Relaxed structures: HfTiMoCu

In HfTiMoCu, a fraction x of the Mo atoms was replaced by W. Every composition used one cell of 12 atoms with 3 of these sites, and the atoms and the lattice relaxed.

HfTiMoCu (Imm2), relaxed in r2SCAN (our DFT code):
{"group": "Imm2", "cell": {"a": 4.505, "b": 4.507, "c": 6.37}, "sites": [["Cu", "2b", 0, 0.5, 0.25], ["Hf", "2a", 0, 0, 0.0002], ["Mo", "2b", 0, 0.5, 0.75], ["Ti", "2a", 0, 0, 0.4998]]}

HfTiMoCu (Imm2), relaxed in PBEsol (our DFT code):
{"group": "Imm2", "cell": {"a": 4.47, "b": 4.474, "c": 6.323}, "sites": [["Cu", "2b", 0, 0.5, 0.25], ["Hf", "2a", 0, 0, 0.0002], ["Mo", "2b", 0, 0.5, 0.75], ["Ti", "2a", 0, 0, 0.4998]]}

HfTiMoCu (Imm2), relaxed in SOGGA (VASP):
{"group": "Imm2", "cell": {"a": 4.459, "b": 4.462, "c": 6.308}, "sites": [["Cu", "2b", 0, 0.5, 0.25], ["Hf", "2a", 0, 0, 0.0002], ["Mo", "2b", 0, 0.5, 0.75], ["Ti", "2a", 0, 0, 0.4998]]}

HfTiMoCu (Imm2), relaxed in HSE06 (our DFT code):
{"group": "Imm2", "cell": {"a": 4.51, "b": 4.512, "c": 6.379}, "sites": [["Cu", "2b", 0, 0.5, 0.75], ["Hf", "2a", 0, 0, 0.9998], ["Mo", "2b", 0, 0.5, 0.25], ["Ti", "2a", 0, 0, 0.5002]]}

Hf3Ti3Mo2WCu3 (Imm2), relaxed in PBEsol (our DFT code):
{"group": "Imm2", "cell": {"a": 4.475, "b": 13.43, "c": 6.327}, "sites": [["Cu", "2b", 0, 0.5, 0.2489], ["Cu", "4d", 0, 0.1656, 0.2505], ["Hf", "2a", 0, 0, 0.998], ["Hf", "4d", 0, 0.3326, 0.0012], ["Mo", "4d", 0, 0.1669, 0.7499], ["Ti", "2a", 0, 0, 0.4991], ["Ti", "4d", 0, 0.3334, 0.5002], ["W", "2b", 0, 0.5, 0.7503]]}

Hf3Ti3Mo2WCu3 (Imm2), relaxed in SOGGA (VASP):
{"group": "Imm2", "cell": {"a": 4.464, "b": 13.397, "c": 6.312}, "sites": [["Cu", "2b", 0, 0.5, 0.2488], ["Cu", "4d", 0, 0.1655, 0.2506], ["Hf", "2a", 0, 0, 0.9978], ["Hf", "4d", 0, 0.3325, 0.0013], ["Mo", "4d", 0, 0.1669, 0.7499], ["Ti", "2a", 0, 0, 0.4992], ["Ti", "4d", 0, 0.3333, 0.5002], ["W", "2b", 0, 0.5, 0.7503]]}

Hf3Ti3Mo2WCu3 (Imm2), relaxed in HSE06 (our DFT code):
{"group": "Imm2", "cell": {"a": 4.515, "b": 13.546, "c": 6.383}, "sites": [["Cu", "2b", 0, 0.5, 0.7511], ["Cu", "4d", 0, 0.1651, 0.7494], ["Hf", "2a", 0, 0, 0.0024], ["Hf", "4d", 0, 0.3325, 0.9986], ["Mo", "4d", 0, 0.1669, 0.2501], ["Ti", "2a", 0, 0, 0.5011], ["Ti", "4d", 0, 0.3333, 0.4996], ["W", "2b", 0, 0.5, 0.2499]]}

Hf3Ti3MoW2Cu3 (Imm2), relaxed in PBEsol (our DFT code):
{"group": "Imm2", "cell": {"a": 4.479, "b": 13.442, "c": 6.33}, "sites": [["Cu", "2b", 0, 0.5, 0.7489], ["Cu", "4d", 0, 0.1678, 0.7506], ["Hf", "2a", 0, 0, 0.9977], ["Hf", "4d", 0, 0.3342, 0.0009], ["Mo", "2b", 0, 0.5, 0.2503], ["Ti", "2a", 0, 0, 0.4994], ["Ti", "4d", 0, 0.3334, 0.5005], ["W", "4d", 0, 0.1665, 0.2498]]}

Hf3Ti3MoW2Cu3 (Imm2), relaxed in HSE06 (our DFT code):
{"group": "Imm2", "cell": {"a": 4.519, "b": 13.558, "c": 6.388}, "sites": [["Cu", "2a", 0, 0, 0.2512], ["Cu", "4d", 0, 0.3318, 0.2494], ["Hf", "2b", 0, 0.5, 0.0027], ["Hf", "4d", 0, 0.1657, 0.9988], ["Mo", "2a", 0, 0, 0.7498], ["Ti", "2b", 0, 0.5, 0.5008], ["Ti", "4d", 0, 0.1666, 0.4994], ["W", "4d", 0, 0.3336, 0.7501]]}

HfTiWCu (Imm2), relaxed in r2SCAN (our DFT code):
{"group": "Imm2", "cell": {"a": 4.515, "b": 4.515, "c": 6.381}, "sites": [["Cu", "2b", 0, 0.5, 0.25], ["Hf", "2a", 0, 0, 0.0001], ["Ti", "2a", 0, 0, 0.4999], ["W", "2b", 0, 0.5, 0.75]]}

HfTiWCu (Imm2), relaxed in PBEsol (our DFT code):
{"group": "Imm2", "cell": {"a": 4.483, "b": 4.485, "c": 6.334}, "sites": [["Cu", "2b", 0, 0.5, 0.75], ["Hf", "2a", 0, 0, 0.9998], ["Ti", "2a", 0, 0, 0.5002], ["W", "2b", 0, 0.5, 0.25]]}

HfTiWCu (Imm2), relaxed in SOGGA (VASP):
{"group": "Imm2", "cell": {"a": 4.473, "b": 4.474, "c": 6.319}, "sites": [["Cu", "2b", 0, 0.5, 0.75], ["Hf", "2a", 0, 0, 0.9999], ["Ti", "2a", 0, 0, 0.5002], ["W", "2b", 0, 0.5, 0.25]]}

HfTiWCu (Imm2), relaxed in HSE06 (our DFT code):
{"group": "Imm2", "cell": {"a": 4.523, "b": 4.524, "c": 6.393}, "sites": [["Cu", "2b", 0, 0.5, 0.25], ["Hf", "2a", 0, 0, 0.0002], ["Ti", "2a", 0, 0, 0.4998], ["W", "2b", 0, 0.5, 0.75]]}
